Zn10S6Te3Se (P1)

Zn10S6Te3Se was built from Zn5S3Se2 (C2; itself made from ZnS by substitution) by replacing 75% of the Se by Te in an ordered pattern.

How was it computed?
The DFT code relaxed the cell in PBEsol, with the DFT code's soft PAW datasets, plane waves to 420 eV, Gaussian smearing of 0.02 eV. A copy was also relaxed with the machine-learned potential PET-OMat-S+D3(BJ).

Computing times, on virtual CPUs of a shared Intel Xeon (Granite Rapids) server
Method | k-points | One run
PBEsol | 4×3×3 | 3.5 min on 2 CPUs
r2SCAN | 4×3×3 | 2.5 min on 2 CPUs
PET-OMat-S+D3(BJ) | n/a | under 1 s on 1 CPU
One run is the wall time to compute the 20-atom cell from scratch, at fixed geometry with those k-points, plus any analysis of its bands, orbitals and charges, which differs between methods.

Spin-orbit coupling is left out of the properties listed below, though the crystal holds Te. The formation energy's elemental references include the S8 molecule.

What does the calculation predict?
Method | Band gap (eV) | Formation energy (eV/atom) | Volume per atom (Å³) | Bulk modulus (GPa)
PBEsol | 1.49 | −0.653 | 21.85 | n/a
PET-OMat-S+D3(BJ) | n/a | −0.676 | 22.12 | 64

In PBEsol the gap is direct in this ordered cell; the valence edge is mainly Te p and S p; the conduction edge is mainly Zn s and S s. r2SCAN in a DFT program disagrees on the band gap, giving 2.14 eV. The force field Stillinger-Weber disagrees on the bulk modulus, giving 85 GPa.

What is known of its stability?
At 0 K, PET-OMat-S+D3(BJ) finds no imaginary vibration in a supercell of 40 atoms. Its PBEsol energy of mixing from Zn5S3Se2 and Zn5S3Te2 in the C2 structure is +3 meV/atom.

Where are the atoms?
The crystal is triclinic (P1). Its primitive cell in POSCAR format:
Zn10S6Te3Se
1.0
-0.0001 5.5944 0.0004
-6.2404 0.0006 6.2544
6.245 0.0004 6.259
S Zn Se Te
6 10 1 3
Direct
0.1506 0.707 0.6096
0.6489 0.2029 0.1023
0.147 0.2933 0.3948
0.6498 0.8013 0.8905
0.6483 0.0024 0.5052
0.1501 0.4971 0.9983
0.897 0.6932 0.0739
0.3845 0.1898 0.5864
0.4009 0.8076 0.4242
0.912 0.2958 0.9179
0.8893 0.8966 0.6961
0.3769 0.3845 0.1923
0.9532 0.5009 0.5012
0.4379 0.0048 0.9909
0.8687 0.1131 0.3083
0.3825 0.6137 0.8088
0.1512 0.0945 0.7996
0.6508 0.5947 0.2998
0.149 0.9061 0.1985
0.6514 0.4007 0.7013